Relaxed structures: Pb2O3

In Pb2O3, every Pb atom was replaced by Si, Ge or Sn. Each began in the structure of Pb2O3, and the atoms and the lattice relaxed within its symmetry.

Si2O3 (P21/c), relaxed in r2SCAN (doubtful: two programs disagree under PBEsol):
{"group": "P2_1/c", "cell": {"a": 8.563, "b": 4.499, "c": 6.496, "beta": 108.98}, "sites": [["O", "4e", 0.0468, 0.0768, 0.6859], ["O", "4e", 0.1367, 0.5854, 0.573], ["O", "4e", 0.2539, 0.0987, 0.4939], ["Si", "4e", 0.0627, 0.2482, 0.4364], ["Si", "4e", 0.3202, 0.7302, 0.0841]]}

Si2O3 (P21/c), relaxed in PBEsol (doubtful: two programs disagree under PBEsol):
{"group": "P2_1/c", "cell": {"a": 8.322, "b": 4.502, "c": 6.504, "beta": 109.61}, "sites": [["O", "4e", 0.0494, 0.0764, 0.6867], ["O", "4e", 0.1413, 0.5853, 0.576], ["O", "4e", 0.2638, 0.0994, 0.4972], ["Si", "4e", 0.065, 0.248, 0.4374], ["Si", "4e", 0.3323, 0.7313, 0.0898]]}

Ge2O3 (P21/c), relaxed in PBEsol:
{"group": "P2_1/c", "cell": {"a": 6.849, "b": 4.901, "c": 7.107, "beta": 113.96}, "sites": [["Ge", "4e", 0.0779, 0.7473, 0.6162], ["Ge", "4e", 0.4014, 0.2267, 0.3378], ["O", "4e", 0.0556, 0.5759, 0.8579], ["O", "4e", 0.1891, 0.0766, 0.0563], ["O", "4e", 0.3566, 0.6184, 0.2522]]}
